Crystal record: AgCo4Ni3 (P3m1)

AgCo4Ni3 was derived from IrCo4Ni3 (P3m1; itself made from Co by substitution) by replacing Ir by Ag.

Method
r2SCAN: meta-GGA DFT (our DFT code), gave the structure
PBEsol: plane-wave DFT (our DFT code), relaxed for itself
PET-OMat-S: machine-learned potential, relaxed for itself
LDA: plane-wave DFT (VASP), at the r2SCAN geometry

Computing times, on virtual CPUs of a shared AMD EPYC server
Method | k-points | One run
r2SCAN (our DFT code) | 17×17×3 | 2.8 min on 2 CPUs
PBEsol (our DFT code) | 17×17×3 | 2.3 min on 1 CPU
LDA (VASP) | 17×17×3 | not given
HSE06 (our DFT code) | 14×14×3 | 92 s on 16 CPUs
PET-OMat-S | n/a | under 1 s on 1 CPU
PBEsol+DMFT (w2dynamics) | 20×20×4 | not given
One run is the wall time to compute the 8-atom cell from scratch, at fixed geometry with those k-points, plus any analysis of its bands, orbitals and charges, which differs between methods. DMFT's k-points and times are for primitive cells, which can have fewer atoms, and one run covers its bands and all the iterations of its loop.

r2SCAN tends to overstate a metal's moments. The density of states is a broadened average over interpolated bands, and can be 20% or more from the value at the Fermi level itself. The spins were started parallel, and another order may lie lower.

Properties
Property | r2SCAN | PBEsol | PET-OMat-S | LDA
Formation energy (eV/atom) | 0.129 | 0.125 | 0.117 | n/a
Spin moment per atom (μB) | 1.16 | 1.03 | n/a | 1.00
Volume per atom (Å³) | 11.51 | 11.24 | 11.74 | n/a
Bulk modulus (GPa) | 189 | 210 | 176 | n/a
Density of states at E_F (states/eV per atom) | 0.92 | 1.05 | n/a | 1.13
Shear modulus (GPa) | 74 | 86 | 74 | n/a
Debye temperature from elasticity (K) | 415 | 445 | 416 | n/a
Highest phonon at Γ (cm⁻¹) | n/a | 299 | 280 | n/a

It has no band gap in r2SCAN, and the states at the Fermi level are mainly Ni d and Co d. Dynamical mean-field theory (PBEsol+DMFT in w2dynamics; U = 7.3 eV and J = 0.88 eV on Co d; U = 8.5 eV and J = 0.93 eV on Ni d) describes the paramagnet at 600 K. Such results depend on U and J. The paramagnet is a Fermi liquid. It has a mass enhancement of 2.4 and unscreened d moments of up to 0.9 μB.

Stability
At 0 K, PBEsol finds no imaginary vibration at the zone centre. In r2SCAN it is unstable against its elements.

Structure
Trigonal, P3m1 (No. 156), with a = 2.538 Å, c = 16.518 Å
Co 1a (0, 0, 0.0103), 1b (1/3, 2/3, 0.1290), 1a (0, 0, 0.2512), 1c (2/3, 1/3, 0.3694)
Ni 1a (0, 0, 0.4895), 1b (1/3, 2/3, 0.6093), 1c (2/3, 1/3, 0.8914)
Ag 1a (0, 0, 0.7499)